Relaxed structures: Cu2CdSnTe4

A uniaxial stress strained Cu2CdSnTe4 along [110]. Positive strain is tensile. The atoms and the rest of the lattice relaxed, so that the only stress is the imposed one.

Cu2CdSnTe4 (I-42m), relaxed in vdW-DF2 (VASP):
{"group": "I-42m", "cell": {"a": 6.531, "c": 12.902}, "sites": [["Cd", "2a", 0, 0, 0], ["Cu", "4d", 0, 0.5, 0.25], ["Sn", "2b", 0, 0, 0.5], ["Te", "8i", 0.2483, 0.2483, 0.6415]]}

Cu2CdSnTe4 (I-42m), +1% uniaxial strain along [110], relaxed in r2SCAN (VASP):
{"group": "Fmm2", "cell": {"a": 8.847, "b": 8.935, "c": 12.299}, "sites": [["Cd", "4a", 0, 0, 0.9995], ["Cu", "8b", 0.25, 0.25, 0.2495], ["Sn", "4a", 0, 0, 0.4997], ["Te", "8c", 0, 0.2472, 0.3585], ["Te", "8d", 0.2473, 0, 0.6424]]}

Cu2CdSnTe4 (I-42m), +1% uniaxial strain along [110], relaxed in PBEsol (GPAW):
{"group": "Fmm2", "cell": {"a": 8.749, "b": 8.838, "c": 12.182}, "sites": [["Cd", "4a", 0, 0, 0.9996], ["Cu", "8b", 0.25, 0.25, 0.2494], ["Sn", "4a", 0, 0, 0.4997], ["Te", "8c", 0, 0.2495, 0.3575], ["Te", "8d", 0.2495, 0, 0.6435]]}

Cu2CdSnTe4 (I-42m), +1% uniaxial strain along [110], relaxed in vdW-DF2 (VASP):
{"group": "Fmm2", "cell": {"a": 9.237, "b": 9.329, "c": 12.824}, "sites": [["Cd", "4a", 0, 0, 0.9996], ["Cu", "8b", 0.25, 0.25, 0.2495], ["Sn", "4a", 0, 0, 0.4997], ["Te", "8c", 0, 0.2481, 0.3587], ["Te", "8d", 0.2481, 0, 0.6421]]}

Cu2CdSnTe4 (I-42m), +2% uniaxial strain along [110], relaxed in r2SCAN (VASP):
{"group": "Fmm2", "cell": {"a": 8.849, "b": 9.024, "c": 12.223}, "sites": [["Cd", "4a", 0, 0, 0.9991], ["Cu", "8b", 0.25, 0.25, 0.249], ["Sn", "4a", 0, 0, 0.4994], ["Te", "8c", 0, 0.247, 0.3587], ["Te", "8d", 0.2472, 0, 0.643]]}

Cu2CdSnTe4 (I-42m), +2% uniaxial strain along [110], relaxed in PBEsol (GPAW):
{"group": "Fmm2", "cell": {"a": 8.746, "b": 8.925, "c": 12.105}, "sites": [["Cd", "4a", 0, 0, 0.9991], ["Cu", "8b", 0.25, 0.25, 0.2487], ["Sn", "4a", 0, 0, 0.4993], ["Te", "8c", 0, 0.2492, 0.3579], ["Te", "8d", 0.2493, 0, 0.6442]]}

Cu2CdSnTe4 (I-42m), +2% uniaxial strain along [110], relaxed in vdW-DF2 (VASP):
{"group": "Fmm2", "cell": {"a": 9.238, "b": 9.421, "c": 12.745}, "sites": [["Cd", "4a", 0, 0, 0.9993], ["Cu", "8b", 0.25, 0.25, 0.2491], ["Sn", "4a", 0, 0, 0.4994], ["Te", "8c", 0, 0.248, 0.3589], ["Te", "8d", 0.248, 0, 0.6427]]}

Cu2CdSnTe4 (I-42m), +3% uniaxial strain along [110], relaxed in r2SCAN (VASP):
{"group": "Fmm2", "cell": {"a": 8.852, "b": 9.112, "c": 12.144}, "sites": [["Cd", "4a", 0, 0, 0.9988], ["Cu", "8b", 0.25, 0.25, 0.2485], ["Sn", "4a", 0, 0, 0.499], ["Te", "8c", 0, 0.2468, 0.359], ["Te", "8d", 0.247, 0, 0.6436]]}

Cu2CdSnTe4 (I-42m), +3% uniaxial strain along [110], relaxed in PBEsol (GPAW):
{"group": "Fmm2", "cell": {"a": 8.747, "b": 9.013, "c": 12.026}, "sites": [["Cd", "4a", 0, 0, 0.9988], ["Cu", "8b", 0.25, 0.25, 0.2482], ["Sn", "4a", 0, 0, 0.4989], ["Te", "8c", 0, 0.2491, 0.3581], ["Te", "8d", 0.2491, 0, 0.6449]]}

Cu2CdSnTe4 (I-42m), +3% uniaxial strain along [110], relaxed in vdW-DF2 (VASP):
{"group": "Fmm2", "cell": {"a": 9.24, "b": 9.514, "c": 12.666}, "sites": [["Cd", "4a", 0, 0, 0.999], ["Cu", "8b", 0.25, 0.25, 0.2487], ["Sn", "4a", 0, 0, 0.4989], ["Te", "8c", 0, 0.2479, 0.3591], ["Te", "8d", 0.2478, 0, 0.6433]]}

Cu2CdSnTe4 (I-42m), +3% uniaxial strain along [110], other dimensions held, relaxed in r2SCAN (VASP):
{"group": "Fmm2", "cell": {"a": 8.847, "b": 9.112, "c": 12.372}, "sites": [["Cd", "4a", 0, 0, 0.9988], ["Cu", "8b", 0.25, 0.25, 0.2486], ["Sn", "4a", 0, 0, 0.4991], ["Te", "8c", 0, 0.2467, 0.3595], ["Te", "8d", 0.247, 0, 0.643]]}

Cu2CdSnTe4 (I-42m), +3% uniaxial strain along [110], other dimensions held, relaxed in PBEsol (GPAW):
{"group": "Fmm2", "cell": {"a": 8.75, "b": 9.013, "c": 12.259}, "sites": [["Cd", "4a", 0, 0, 0.9989], ["Cu", "8b", 0.25, 0.25, 0.2483], ["Sn", "4a", 0, 0, 0.499], ["Te", "8c", 0, 0.2491, 0.3585], ["Te", "8d", 0.249, 0, 0.6443]]}

Cu2CdSnTe4 (I-42m), +3% uniaxial strain along [110], other dimensions held, relaxed in vdW-DF2 (VASP):
{"group": "Fmm2", "cell": {"a": 9.237, "b": 9.514, "c": 12.902}, "sites": [["Cd", "4a", 0, 0, 0.999], ["Cu", "8b", 0.25, 0.25, 0.2488], ["Sn", "4a", 0, 0, 0.499], ["Te", "8c", 0, 0.2479, 0.3595], ["Te", "8d", 0.2478, 0, 0.6427]]}
